Relaxed structures: MgLaCuGa

In MgLaCuGa, one Mg atom in 8 was replaced by In or Pb. All runs used one cell of 32 atoms, in which the atoms and the lattice relaxed.

MgLaCuGa (F-43m), relaxed in r2SCAN+rVV10+SOC:
{"group": "F-43m", "cell": {"a": 6.966}, "sites": [["Cu", "4d", 0.25, 0.25, 0.75], ["Ga", "4c", 0.25, 0.25, 0.25], ["La", "4a", 0, 0, 0], ["Mg", "4b", 0, 0, 0.5]]}

In substituting for Mg in MgLaCuGa (F-43m), 1 in 8, relaxed in r2SCAN:
{"group": "F-43m", "cell": {"a": 13.992}, "sites": [["Cu", "16e", 0.1231, 0.1231, 0.6231], ["Cu", "16e", 0.1265, 0.1265, 0.1265], ["Ga", "16e", 0.1234, 0.1234, 0.8766], ["Ga", "16e", 0.1257, 0.1257, 0.3743], ["In", "4d", 0.25, 0.25, 0.75], ["La", "4a", 0, 0, 0], ["La", "4b", 0, 0, 0.5], ["La", "24g", 0.0012, 0.25, 0.75], ["Mg", "4c", 0.25, 0.25, 0.25], ["Mg", "24f", 0, 0, 0.2506]]}

In substituting for Mg in MgLaCuGa (F-43m), 1 in 8, relaxed in PBEsol:
{"group": "F-43m", "cell": {"a": 13.835}, "sites": [["Cu", "16e", 0.1235, 0.1235, 0.6235], ["Cu", "16e", 0.1263, 0.1263, 0.1263], ["Ga", "16e", 0.1235, 0.1235, 0.8765], ["Ga", "16e", 0.1257, 0.1257, 0.3743], ["In", "4d", 0.25, 0.25, 0.75], ["La", "4a", 0, 0, 0], ["La", "4b", 0, 0, 0.5], ["La", "24g", 0.0012, 0.25, 0.75], ["Mg", "4c", 0.25, 0.25, 0.25], ["Mg", "24f", 0, 0, 0.2506]]}

In substituting for Mg in MgLaCuGa (F-43m), 1 in 8, relaxed in r2SCAN+rVV10+SOC:
{"group": "F-43m", "cell": {"a": 13.927}, "sites": [["Cu", "16e", 0.1233, 0.1233, 0.6233], ["Cu", "16e", 0.1265, 0.1265, 0.1265], ["Ga", "16e", 0.1235, 0.1235, 0.8765], ["Ga", "16e", 0.1257, 0.1257, 0.3743], ["In", "4d", 0.25, 0.25, 0.75], ["La", "4a", 0, 0, 0], ["La", "4b", 0, 0, 0.5], ["La", "24g", 0.0011, 0.25, 0.75], ["Mg", "4c", 0.25, 0.25, 0.25], ["Mg", "24f", 0, 0, 0.2506]]}

Pb substituting for Mg in MgLaCuGa (F-43m), 1 in 8, relaxed in r2SCAN:
{"group": "F-43m", "cell": {"a": 14.028}, "sites": [["Cu", "16e", 0.1198, 0.1198, 0.6198], ["Cu", "16e", 0.1263, 0.1263, 0.1263], ["Ga", "16e", 0.1215, 0.1215, 0.8785], ["Ga", "16e", 0.1258, 0.1258, 0.3742], ["La", "4a", 0, 0, 0], ["La", "4b", 0, 0, 0.5], ["La", "24g", 0.0012, 0.25, 0.75], ["Mg", "4c", 0.25, 0.25, 0.25], ["Mg", "24f", 0, 0, 0.2508], ["Pb", "4d", 0.25, 0.25, 0.75]]}

Pb substituting for Mg in MgLaCuGa (F-43m), 1 in 8, relaxed in PBEsol:
{"group": "F-43m", "cell": {"a": 13.869}, "sites": [["Cu", "16e", 0.1205, 0.1205, 0.6205], ["Cu", "16e", 0.1261, 0.1261, 0.1261], ["Ga", "16e", 0.1216, 0.1216, 0.8784], ["Ga", "16e", 0.1257, 0.1257, 0.3743], ["La", "4a", 0, 0, 0], ["La", "4b", 0, 0, 0.5], ["La", "24g", 0.0012, 0.25, 0.75], ["Mg", "4c", 0.25, 0.25, 0.25], ["Mg", "24f", 0, 0, 0.2508], ["Pb", "4d", 0.25, 0.25, 0.75]]}

Pb substituting for Mg in MgLaCuGa (F-43m), 1 in 8, relaxed in r2SCAN+rVV10+SOC:
{"group": "F-43m", "cell": {"a": 13.959}, "sites": [["Cu", "16e", 0.1198, 0.1198, 0.6198], ["Cu", "16e", 0.1264, 0.1264, 0.1264], ["Ga", "16e", 0.1214, 0.1214, 0.8786], ["Ga", "16e", 0.1259, 0.1259, 0.3741], ["La", "4a", 0, 0, 0], ["La", "4b", 0, 0, 0.5], ["La", "24g", 0.0017, 0.25, 0.75], ["Mg", "4c", 0.25, 0.25, 0.25], ["Mg", "24f", 0, 0, 0.2508], ["Pb", "4d", 0.25, 0.25, 0.75]]}
